Relaxed structures: HfTiRh6In4

Biaxial strain was applied to HfTiRh6In4 in the (001) plane. Positive strain is tensile. Indices refer to the conventional cell of the ordered crystal (Amm2). The atoms and the rest of the lattice relaxed, so that the only stress is the imposed one.

HfTiRh6In4 (Amm2), -2% biaxial strain in the (001) plane, relaxed in r2SCAN (VASP):
{"group": "Amm2", "cell": {"a": 6.667, "b": 4.295, "c": 13.447}, "sites": [["Hf", "2a", 0, 0, 0.1633], ["In", "2a", 0, 0, 0.4991], ["In", "2b", 0.5, 0, 0.1684], ["In", "2b", 0.5, 0, 0.4999], ["In", "2b", 0.5, 0, 0.8317], ["Rh", "4c", 0.23, 0, 0.3304], ["Rh", "4c", 0.2374, 0, 0.6715], ["Rh", "4c", 0.2491, 0, 0.9976], ["Ti", "2a", 0, 0, 0.8387]]}

HfTiRh6In4 (Amm2), -2% biaxial strain in the (001) plane, relaxed in PBEsol (VASP):
{"group": "Amm2", "cell": {"a": 6.664, "b": 4.257, "c": 13.326}, "sites": [["Hf", "2a", 0, 0, 0.1632], ["In", "2a", 0, 0, 0.4992], ["In", "2b", 0.5, 0, 0.1684], ["In", "2b", 0.5, 0, 0.4999], ["In", "2b", 0.5, 0, 0.8316], ["Rh", "4c", 0.2294, 0, 0.3305], ["Rh", "4c", 0.2375, 0, 0.6716], ["Rh", "4c", 0.2493, 0, 0.9973], ["Ti", "2a", 0, 0, 0.839]]}

HfTiRh6In4 (Amm2), -1% biaxial strain in the (001) plane, relaxed in r2SCAN (VASP):
{"group": "Amm2", "cell": {"a": 6.735, "b": 4.339, "c": 13.299}, "sites": [["Hf", "2a", 0, 0, 0.1634], ["In", "2a", 0, 0, 0.4992], ["In", "2b", 0.5, 0, 0.1687], ["In", "2b", 0.5, 0, 0.5], ["In", "2b", 0.5, 0, 0.8312], ["Rh", "4c", 0.2297, 0, 0.3306], ["Rh", "4c", 0.2361, 0, 0.6714], ["Rh", "4c", 0.2486, 0, 0.9974], ["Ti", "2a", 0, 0, 0.8388]]}

HfTiRh6In4 (Amm2), -1% biaxial strain in the (001) plane, relaxed in PBEsol (VASP):
{"group": "Amm2", "cell": {"a": 6.732, "b": 4.301, "c": 13.179}, "sites": [["Hf", "2a", 0, 0, 0.1632], ["In", "2a", 0, 0, 0.4993], ["In", "2b", 0.5, 0, 0.1688], ["In", "2b", 0.5, 0, 0.5], ["In", "2b", 0.5, 0, 0.8311], ["Rh", "4c", 0.2292, 0, 0.3307], ["Rh", "4c", 0.2361, 0, 0.6714], ["Rh", "4c", 0.2488, 0, 0.9972], ["Ti", "2a", 0, 0, 0.8391]]}

HfTiRh6In4 (Amm2), +1% biaxial strain in the (001) plane, relaxed in r2SCAN (VASP):
{"group": "Amm2", "cell": {"a": 6.871, "b": 4.427, "c": 13.009}, "sites": [["Hf", "2a", 0, 0, 0.1634], ["In", "2a", 0, 0, 0.4992], ["In", "2b", 0.5, 0, 0.1692], ["In", "2b", 0.5, 0, 0.5001], ["In", "2b", 0.5, 0, 0.8304], ["Rh", "4c", 0.2296, 0, 0.3307], ["Rh", "4c", 0.2332, 0, 0.6715], ["Rh", "4c", 0.2472, 0, 0.9971], ["Ti", "2a", 0, 0, 0.839]]}

HfTiRh6In4 (Amm2), +1% biaxial strain in the (001) plane, relaxed in PBEsol (VASP):
{"group": "Amm2", "cell": {"a": 6.868, "b": 4.387, "c": 12.887}, "sites": [["Hf", "2a", 0, 0, 0.1633], ["In", "2a", 0, 0, 0.4992], ["In", "2b", 0.5, 0, 0.1692], ["In", "2b", 0.5, 0, 0.5001], ["In", "2b", 0.5, 0, 0.8303], ["Rh", "4c", 0.2295, 0, 0.3308], ["Rh", "4c", 0.2331, 0, 0.6716], ["Rh", "4c", 0.2475, 0, 0.9969], ["Ti", "2a", 0, 0, 0.8393]]}

HfTiRh6In4 (Amm2), +2% biaxial strain in the (001) plane, relaxed in r2SCAN (VASP):
{"group": "Amm2", "cell": {"a": 6.939, "b": 4.471, "c": 12.867}, "sites": [["Hf", "2a", 0, 0, 0.1635], ["In", "2a", 0, 0, 0.499], ["In", "2b", 0.5, 0, 0.1694], ["In", "2b", 0.5, 0, 0.5003], ["In", "2b", 0.5, 0, 0.83], ["Rh", "4c", 0.23, 0, 0.3307], ["Rh", "4c", 0.2316, 0, 0.6716], ["Rh", "4c", 0.2464, 0, 0.997], ["Ti", "2a", 0, 0, 0.8392]]}

HfTiRh6In4 (Amm2), +2% biaxial strain in the (001) plane, relaxed in PBEsol (VASP):
{"group": "Amm2", "cell": {"a": 6.936, "b": 4.431, "c": 12.747}, "sites": [["Hf", "2a", 0, 0, 0.1634], ["In", "2a", 0, 0, 0.499], ["In", "2b", 0.5, 0, 0.1693], ["In", "2b", 0.5, 0, 0.5003], ["In", "2b", 0.5, 0, 0.8299], ["Rh", "4c", 0.23, 0, 0.3308], ["Rh", "4c", 0.2316, 0, 0.6718], ["Rh", "4c", 0.2468, 0, 0.9968], ["Ti", "2a", 0, 0, 0.8394]]}

HfTiRh6In4 (Amm2), +2% biaxial strain in the (001) plane, other dimensions held, relaxed in r2SCAN (VASP):
{"group": "Amm2", "cell": {"a": 6.939, "b": 4.471, "c": 13.154}, "sites": [["Hf", "2a", 0, 0, 0.1635], ["In", "2a", 0, 0, 0.4992], ["In", "2b", 0.5, 0, 0.1694], ["In", "2b", 0.5, 0, 0.5001], ["In", "2b", 0.5, 0, 0.8302], ["Rh", "4c", 0.2276, 0, 0.3304], ["Rh", "4c", 0.2314, 0, 0.672], ["Rh", "4c", 0.2466, 0, 0.997], ["Ti", "2a", 0, 0, 0.8389]]}

HfTiRh6In4 (Amm2), +2% biaxial strain in the (001) plane, other dimensions held, relaxed in PBEsol (VASP):
{"group": "Amm2", "cell": {"a": 6.936, "b": 4.431, "c": 13.032}, "sites": [["Hf", "2a", 0, 0, 0.1634], ["In", "2a", 0, 0, 0.4992], ["In", "2b", 0.5, 0, 0.1694], ["In", "2b", 0.5, 0, 0.5001], ["In", "2b", 0.5, 0, 0.8301], ["Rh", "4c", 0.2275, 0, 0.3304], ["Rh", "4c", 0.2313, 0, 0.6721], ["Rh", "4c", 0.2469, 0, 0.9968], ["Ti", "2a", 0, 0, 0.8392]]}
